Relaxed structures: Ba4PbTi5O15

A uniaxial stress strained Ba4PbTi5O15 along [110]. Positive strain is tensile. The atoms and the rest of the lattice relaxed, so that the only stress is the imposed one.

Ba4PbTi5O15 (P4/mmm), unstable to distortion according to a learned potential, relaxed in r2SCAN (VASP):
{"group": "P4/mmm", "cell": {"a": 3.987, "c": 19.921}, "sites": [["Ba", "2g", 0, 0, 0.1983], ["Ba", "2g", 0, 0, 0.3995], ["O", "1c", 0.5, 0.5, 0], ["O", "2e", 0, 0.5, 0.5], ["O", "2h", 0.5, 0.5, 0.1985], ["O", "2h", 0.5, 0.5, 0.3995], ["O", "4i", 0, 0.5, 0.0976], ["O", "4i", 0, 0.5, 0.2989], ["Pb", "1a", 0, 0, 0], ["Ti", "1d", 0.5, 0.5, 0.5], ["Ti", "2h", 0.5, 0.5, 0.0978], ["Ti", "2h", 0.5, 0.5, 0.2989]]}

Ba4PbTi5O15 (P4/mmm), -0.5% uniaxial strain along [110], relaxed in r2SCAN (VASP):
{"group": "Cmmm", "cell": {"a": 5.61, "b": 5.643, "c": 19.951}, "sites": [["Ba", "4k", 0, 0, 0.1983], ["Ba", "4k", 0, 0, 0.3995], ["O", "2b", 0, 0.5, 0], ["O", "4f", 0.25, 0.25, 0.5], ["O", "4l", 0, 0.5, 0.1985], ["O", "4l", 0, 0.5, 0.3995], ["O", "8m", 0.25, 0.25, 0.0976], ["O", "8m", 0.25, 0.25, 0.2989], ["Pb", "2a", 0, 0, 0], ["Ti", "2c", 0, 0.5, 0.5], ["Ti", "4l", 0, 0.5, 0.0978], ["Ti", "4l", 0, 0.5, 0.2989]]}

Ba4PbTi5O15 (P4/mmm), -0.5% uniaxial strain along [110], relaxed in PBE (VASP):
{"group": "Cmmm", "cell": {"a": 5.646, "b": 5.679, "c": 20.075}, "sites": [["Ba", "4k", 0, 0, 0.1985], ["Ba", "4k", 0, 0, 0.3995], ["O", "2b", 0, 0.5, 0], ["O", "4f", 0.25, 0.25, 0.5], ["O", "4l", 0, 0.5, 0.1986], ["O", "4l", 0, 0.5, 0.3995], ["O", "8m", 0.25, 0.25, 0.098], ["O", "8m", 0.25, 0.25, 0.299], ["Pb", "2a", 0, 0, 0], ["Ti", "2c", 0, 0.5, 0.5], ["Ti", "4l", 0, 0.5, 0.098], ["Ti", "4l", 0, 0.5, 0.299]]}

Ba4PbTi5O15 (P4/mmm), -1% uniaxial strain along [110], relaxed in r2SCAN (VASP):
{"group": "Cmmm", "cell": {"a": 5.582, "b": 5.648, "c": 19.983}, "sites": [["Ba", "4k", 0, 0, 0.1983], ["Ba", "4k", 0, 0, 0.3995], ["O", "2b", 0, 0.5, 0], ["O", "4f", 0.25, 0.25, 0.5], ["O", "4l", 0, 0.5, 0.1985], ["O", "4l", 0, 0.5, 0.3995], ["O", "8m", 0.25, 0.25, 0.0976], ["O", "8m", 0.25, 0.25, 0.2989], ["Pb", "2a", 0, 0, 0], ["Ti", "2c", 0, 0.5, 0.5], ["Ti", "4l", 0, 0.5, 0.0978], ["Ti", "4l", 0, 0.5, 0.2989]]}

Ba4PbTi5O15 (P4/mmm), -1% uniaxial strain along [110], relaxed in PBE (VASP):
{"group": "Cmmm", "cell": {"a": 5.618, "b": 5.683, "c": 20.107}, "sites": [["Ba", "4k", 0, 0, 0.1985], ["Ba", "4k", 0, 0, 0.3995], ["O", "2b", 0, 0.5, 0], ["O", "4f", 0.25, 0.25, 0.5], ["O", "4l", 0, 0.5, 0.1986], ["O", "4l", 0, 0.5, 0.3995], ["O", "8m", 0.25, 0.25, 0.098], ["O", "8m", 0.25, 0.25, 0.299], ["Pb", "2a", 0, 0, 0], ["Ti", "2c", 0, 0.5, 0.5], ["Ti", "4l", 0, 0.5, 0.098], ["Ti", "4l", 0, 0.5, 0.299]]}

Ba4PbTi5O15 (P4/mmm), -1.5% uniaxial strain along [110], relaxed in r2SCAN (VASP):
{"group": "Cmmm", "cell": {"a": 5.554, "b": 5.652, "c": 20.015}, "sites": [["Ba", "4k", 0, 0, 0.1983], ["Ba", "4k", 0, 0, 0.3995], ["O", "2b", 0, 0.5, 0], ["O", "4f", 0.25, 0.25, 0.5], ["O", "4l", 0, 0.5, 0.1985], ["O", "4l", 0, 0.5, 0.3995], ["O", "8m", 0.25, 0.25, 0.0977], ["O", "8m", 0.25, 0.25, 0.2989], ["Pb", "2a", 0, 0, 0], ["Ti", "2c", 0, 0.5, 0.5], ["Ti", "4l", 0, 0.5, 0.0978], ["Ti", "4l", 0, 0.5, 0.2989]]}

Ba4PbTi5O15 (P4/mmm), -1.5% uniaxial strain along [110], relaxed in PBE (VASP):
{"group": "Cmmm", "cell": {"a": 5.589, "b": 5.688, "c": 20.14}, "sites": [["Ba", "4k", 0, 0, 0.1985], ["Ba", "4k", 0, 0, 0.3995], ["O", "2b", 0, 0.5, 0], ["O", "4f", 0.25, 0.25, 0.5], ["O", "4l", 0, 0.5, 0.1986], ["O", "4l", 0, 0.5, 0.3995], ["O", "8m", 0.25, 0.25, 0.0981], ["O", "8m", 0.25, 0.25, 0.299], ["Pb", "2a", 0, 0, 0], ["Ti", "2c", 0, 0.5, 0.5], ["Ti", "4l", 0, 0.5, 0.098], ["Ti", "4l", 0, 0.5, 0.299]]}

Ba4PbTi5O15 (P4/mmm), -1.5% uniaxial strain along [110], other dimensions held, relaxed in r2SCAN (VASP):
{"group": "Cmmm", "cell": {"a": 5.554, "b": 5.639, "c": 19.921}, "sites": [["Ba", "4k", 0, 0, 0.1983], ["Ba", "4k", 0, 0, 0.3995], ["O", "2b", 0, 0.5, 0], ["O", "4f", 0.25, 0.25, 0.5], ["O", "4l", 0, 0.5, 0.1985], ["O", "4l", 0, 0.5, 0.3995], ["O", "8m", 0.25, 0.25, 0.0976], ["O", "8m", 0.25, 0.25, 0.2989], ["Pb", "2a", 0, 0, 0], ["Ti", "2c", 0, 0.5, 0.5], ["Ti", "4l", 0, 0.5, 0.0978], ["Ti", "4l", 0, 0.5, 0.2989]]}

Ba4PbTi5O15 (P4/mmm), -1.5% uniaxial strain along [110], other dimensions held, relaxed in PBE (VASP):
{"group": "Cmmm", "cell": {"a": 5.589, "b": 5.674, "c": 20.043}, "sites": [["Ba", "4k", 0, 0, 0.1985], ["Ba", "4k", 0, 0, 0.3995], ["O", "2b", 0, 0.5, 0], ["O", "4f", 0.25, 0.25, 0.5], ["O", "4l", 0, 0.5, 0.1987], ["O", "4l", 0, 0.5, 0.3995], ["O", "8m", 0.25, 0.25, 0.0981], ["O", "8m", 0.25, 0.25, 0.299], ["Pb", "2a", 0, 0, 0], ["Ti", "2c", 0, 0.5, 0.5], ["Ti", "4l", 0, 0.5, 0.098], ["Ti", "4l", 0, 0.5, 0.299]]}
